Relaxed structures: Ga2Al2PAs3

One point defect at a time was put into Ga2Al2PAs3: Al vacancy (next to 2 As and 2 P); Ga vacancy (site 3 of 3); As vacancy (site 4 of 4). The perfect cell has 32 atoms. Its lattice was held, and the atoms relaxed.

Ga2Al2PAs3 (Cm), relaxed in r2SCAN+D3(BJ)-ATM:
{"group": "Cm", "cell": {"a": 11.199, "b": 7.92, "c": 9.698, "beta": 125.26}, "sites": [["Al", "2a", 0.1249, 0, 0.2501], ["Al", "2a", 0.1286, 0.5, 0.2494], ["Al", "4b", 0.4975, 0.2556, 0.5], ["As", "2a", 0.1235, 0, 0.9969], ["As", "2a", 0.3769, 0, 0.5038], ["As", "4b", 0.25, 0.2498, 0.7496], ["As", "4b", 0.4999, 0.2494, 0.25], ["Ga", "2a", 0.3731, 0.5, 0.742], ["Ga", "2a", 0.3824, 0, 0.76], ["Ga", "4b", 0.2479, 0.2555, 0.9993], ["P", "2a", 0.1272, 0.5, 0.0033], ["P", "2a", 0.373, 0.5, 0.4968]]}

A neutral Al vacancy (next to 2 As and 2 P) in Ga2Al2PAs3 (Cm), 32-atom cell, relaxed in r2SCAN:
31
Lattice="0 -7.9505 0 0.0002 3.9753 7.9481 -11.2348 0 -0.0002" pbc="T T T"
As -7.026 -3.975 0.021
As -1.412 0 0.024
Ga -0.033 -3.975 1.901
Ga -5.63 0 1.88
As -9.835 -5.963 1.991
As -4.205 -5.961 1.987
As -9.835 -1.987 1.991
As -4.205 -1.989 1.987
Ga -5.642 -3.975 2.089
Ga -0.034 0 2.058
As -1.409 -3.975 3.949
As -7.022 0 3.946
Al -8.353 -5.887 3.977
P -6.999 -3.975 4.005
Al -8.353 -2.064 3.977
Al -2.808 -1.944 4.012
P -1.407 0 4.006
Al -2.808 1.944 4.012
Al -11.23 -3.975 5.961
As -4.276 -2.083 5.967
As -9.821 -1.982 5.959
Al -5.578 0 5.96
Al -0.039 0 5.964
As -9.821 1.982 5.959
As -4.276 2.083 5.967
P -7.013 -3.975 7.921
Ga -8.37 -2.057 7.946
Ga -2.818 -1.941 7.909
P -1.412 0 7.917
Ga -2.818 1.941 7.909
Ga -8.37 2.057 7.946

A neutral Al vacancy (next to 2 As and 2 P) in Ga2Al2PAs3 (Cm), 32-atom cell, relaxed in PBEsol:
31
Lattice="0 -7.9402 0 0.0003 3.9701 7.9351 -11.2248 0 -0.0004" pbc="T T T"
As -7.006 -3.97 0.019
As -1.413 0 0.03
Ga -0.039 -3.97 1.884
Ga -5.63 0 1.858
As -9.82 -5.954 1.985
As -4.201 -5.954 1.983
As -9.82 -1.986 1.985
As -4.201 -1.986 1.983
Ga -5.642 -3.97 2.103
Ga -0.037 0 2.068
As -1.411 -3.97 3.936
As -7.003 0 3.936
Al -8.329 -5.863 3.97
Al -8.329 -2.077 3.97
Al -2.825 -1.943 4.033
P -1.421 0 4.008
Al -2.825 1.943 4.033
P -6.94 -3.97 4.071
As -9.803 -1.977 5.949
Al -5.524 0 5.946
As -9.803 1.977 5.949
Al -11.218 -3.97 5.95
As -4.342 -2.192 5.963
Al -0.041 0 5.953
As -4.342 2.192 5.963
P -6.963 -3.97 7.841
Ga -8.346 -2.067 7.932
Ga -2.829 -1.941 7.871
P -1.429 0 7.892
Ga -2.829 1.941 7.871
Ga -8.346 2.067 7.932

A neutral Al vacancy (next to 2 As and 2 P) in Ga2Al2PAs3 (Cm), 32-atom cell, relaxed in r2SCAN+D3(BJ)-ATM:
31
Lattice="0 -7.9195 0 0.0001 3.9598 7.9184 -11.1989 0 -0.0002" pbc="T T T"
As -6.999 -3.96 0.021
As -1.406 0 0.025
Ga -0.035 -3.96 1.89
Ga -5.613 0 1.866
As -9.801 -5.94 1.984
As -4.191 -5.938 1.98
As -9.801 -1.98 1.984
As -4.191 -1.981 1.98
Ga -5.624 -3.96 2.087
Ga -0.034 0 2.054
As -1.404 -3.96 3.932
As -6.996 0 3.929
Al -8.322 -5.861 3.964
P -6.963 -3.96 4.012
Al -8.322 -2.058 3.964
Al -2.805 -1.939 4.004
P -1.408 0 3.993
Al -2.805 1.939 4.004
Al -11.193 -3.96 5.938
As -4.282 -2.107 5.946
As -9.788 -1.973 5.936
Al -5.547 0 5.936
Al -0.04 0 5.941
As -9.788 1.973 5.936
As -4.282 2.107 5.946
P -6.979 -3.96 7.87
Ga -8.339 -2.051 7.915
Ga -2.813 -1.936 7.873
P -1.414 0 7.883
Ga -2.813 1.936 7.873
Ga -8.339 2.051 7.915

A neutral Ga vacancy (site 3 of 3) in Ga2Al2PAs3 (Cm), 32-atom cell, spin-polarized, relaxed in r2SCAN:
31
Lattice="0 -7.9505 0 0.0002 3.9753 7.9481 -11.2348 0 -0.0002" pbc="T T T"
Ga -2.775 -5.922 0.01
As -7.011 -3.975 0.025
Ga -2.775 -2.028 0.01
P -7.045 0 0
As -1.397 0 0.029
Ga -8.441 -5.992 0.074
Ga -8.441 -1.959 0.074
Ga -5.648 0 1.916
As -4.208 -5.967 1.99
As -9.939 -5.84 2.007
As -9.939 -2.11 2.007
As -4.208 -1.984 1.99
Ga -5.638 -3.975 2.055
Ga -11.212 0 2.051
Al -8.43 -5.91 3.94
As -1.343 -3.975 3.93
Al -8.43 -2.04 3.94
Al -2.731 -1.951 3.949
As -7.032 0 3.94
Al -2.731 1.951 3.949
P -7.021 -3.975 3.998
P -1.379 0 3.992
As -4.197 -2.004 5.942
Al -5.606 0 5.947
As -4.197 2.004 5.942
Al -11.206 -3.975 5.959
Al -5.68 -3.975 5.976
As -9.802 -1.983 5.977
Al -0.013 0 5.968
As -9.802 1.983 5.977
P -1.452 0 7.856

A neutral Ga vacancy (site 3 of 3) in Ga2Al2PAs3 (Cm), 32-atom cell, spin-polarized, relaxed in PBEsol (doubtful):
31
Lattice="0 -7.9402 0 0.0003 3.9701 7.9351 -11.2248 0 -0.0004" pbc="T T T"
Ga -2.735 -5.858 -0.001
As -7.012 -3.97 0.024
Ga -2.735 -2.082 -0.001
P -7.063 0 0.013
As -1.412 0 0.024
Ga -8.452 -5.979 0.083
P -1.338 -3.97 0.081
Ga -8.452 -1.961 0.083
Ga -5.636 0 1.905
As -4.198 -5.956 1.978
As -9.986 -5.766 2.006
As -9.986 -2.174 2.006
As -4.198 -1.984 1.978
Ga -5.633 -3.97 2.055
Ga -11.19 0 2.051
As -1.23 -3.97 3.778
Al -2.698 -5.953 3.938
Al -8.444 -5.897 3.928
Al -8.444 -2.043 3.928
Al -2.698 -1.987 3.938
As -7.045 0 3.912
P -7.024 -3.97 3.99
P -1.384 0 3.99
Al -11.221 -3.97 5.917
As -4.188 -2.007 5.933
Al -5.6 0 5.915
As -4.188 2.007 5.933
Al -5.685 -3.97 5.976
As -9.811 -1.973 5.973
Al -0.065 0 6.008
As -9.811 1.973 5.973

A neutral Ga vacancy (site 3 of 3) in Ga2Al2PAs3 (Cm), 32-atom cell, spin-polarized, relaxed in r2SCAN+D3(BJ)-ATM:
31
Lattice="0 -7.9195 0 0.0001 3.9598 7.9184 -11.1989 0 -0.0002" pbc="T T T"
Ga -2.761 -5.895 0.014
As -6.989 -3.96 0.023
Ga -2.761 -2.025 0.014
P -7.028 0 0.002
As -1.392 0 0.028
Ga -8.419 -5.966 0.076
Ga -8.419 -1.953 0.076
Ga -5.631 0 1.909
As -4.195 -5.944 1.985
As -9.922 -5.801 1.998
Ga -5.62 -3.96 2.047
As -9.922 -2.118 1.998
As -4.195 -1.976 1.985
Ga -11.173 0 2.044
Al -8.409 -5.884 3.922
As -1.319 -3.96 3.885
Al -8.409 -2.035 3.922
Al -2.717 -1.949 3.934
As -7.016 0 3.922
Al -2.717 1.949 3.934
P -6.998 -3.96 3.984
P -1.374 0 3.981
Al -11.176 -3.96 5.928
As -4.179 -1.996 5.921
Al -5.587 0 5.92
As -4.179 1.996 5.921
Al -5.661 -3.96 5.957
As -9.772 -1.976 5.954
Al -0.014 0 5.952
As -9.772 1.976 5.954
P -1.43 0 7.851

A neutral As vacancy (site 4 of 4) in Ga2Al2PAs3 (Cm), 32-atom cell, spin-polarized, relaxed in r2SCAN:
31
Lattice="0 -7.9505 0 0.0002 3.9753 7.9481 -11.2348 0 -0.0002" pbc="T T T"
As -7.052 -3.975 0.013
P -6.976 0 0.04
Ga -2.832 -5.943 0.078
Ga -2.832 -2.008 0.078
Ga -11.05 -3.975 1.554
As -9.829 -5.996 1.988
As -9.829 -1.955 1.988
Ga -5.54 0 2.029
Ga -0.087 0 1.992
Ga -5.636 -3.975 2.074
As -4.114 -5.906 2.152
As -4.114 -2.044 2.152
Al -8.423 -5.902 4.019
P -7.025 -3.975 4.023
Al -8.423 -2.049 4.019
As -7.051 0 3.977
P -1.39 0 3.989
Al -2.538 -5.852 4.15
Al -2.538 -2.099 4.15
Al -0.501 -3.975 5.558
As -9.967 -2.107 5.914
Al -11.228 0 5.907
As -9.967 2.107 5.914
Al -5.654 -3.975 5.997
As -4.197 -1.996 5.994
Al -5.605 0 5.962
As -4.197 1.996 5.994
As -1.444 -3.975 7.89
Ga -8.43 -2.075 7.88
P -1.453 0 7.87
Ga -8.43 2.075 7.88

A neutral As vacancy (site 4 of 4) in Ga2Al2PAs3 (Cm), 32-atom cell, spin-polarized, relaxed in PBEsol:
31
Lattice="0 -7.9402 0 0.0003 3.9701 7.9351 -11.2248 0 -0.0004" pbc="T T T"
As -7.047 -3.97 0.008
P -6.967 0 0.049
Ga -2.831 -5.936 0.079
Ga -2.831 -2.004 0.079
Ga -11.063 -3.97 1.566
As -9.823 -5.987 1.989
As -9.823 -1.953 1.989
Ga -5.529 0 2.029
Ga -0.086 0 1.99
Ga -5.632 -3.97 2.067
As -4.106 -5.896 2.157
As -4.106 -2.044 2.157
Al -8.418 -5.89 4.02
P -7.016 -3.97 4.014
Al -8.418 -2.05 4.02
As -7.048 0 3.967
P -1.395 0 3.978
Al -2.509 -5.817 4.14
Al -2.509 -2.123 4.14
Al -0.516 -3.97 5.524
As -9.971 -2.118 5.912
Al -11.218 0 5.898
Al -5.592 0 5.943
As -9.971 2.118 5.912
Al -5.652 -3.97 5.987
As -4.183 -1.999 5.976
As -4.183 1.999 5.976
As -1.438 -3.97 7.868
Ga -8.423 -2.074 7.869
P -1.463 0 7.852
Ga -8.423 2.074 7.869

A neutral As vacancy (site 4 of 4) in Ga2Al2PAs3 (Cm), 32-atom cell, spin-polarized, relaxed in r2SCAN+D3(BJ)-ATM:
31
Lattice="0 -7.9195 0 0.0001 3.9598 7.9184 -11.1989 0 -0.0002" pbc="T T T"
As -7.03 -3.96 0.011
P -6.952 0 0.044
Ga -2.824 -5.92 0.077
Ga -2.824 -1.999 0.077
Ga -11.026 -3.96 1.561
As -9.8 -5.972 1.983
As -9.8 -1.948 1.983
Ga -5.52 0 2.024
Ga -0.087 0 1.984
As -4.099 -5.882 2.146
Ga -5.62 -3.96 2.064
As -4.099 -2.038 2.146
Al -8.396 -5.879 4.006
P -7.003 -3.96 4.008
Al -8.396 -2.04 4.006
As -7.029 0 3.962
P -1.387 0 3.972
Al -2.522 -5.819 4.132
Al -2.522 -2.1 4.132
Al -0.504 -3.96 5.526
As -9.938 -2.102 5.894
Al -11.192 0 5.886
Al -5.584 0 5.937
As -9.938 2.102 5.894
Al -5.636 -3.96 5.975
As -4.18 -1.99 5.968
As -4.18 1.99 5.968
P -1.451 0 7.842
As -1.437 -3.96 7.856
Ga -8.404 -2.067 7.852
Ga -8.404 2.067 7.852
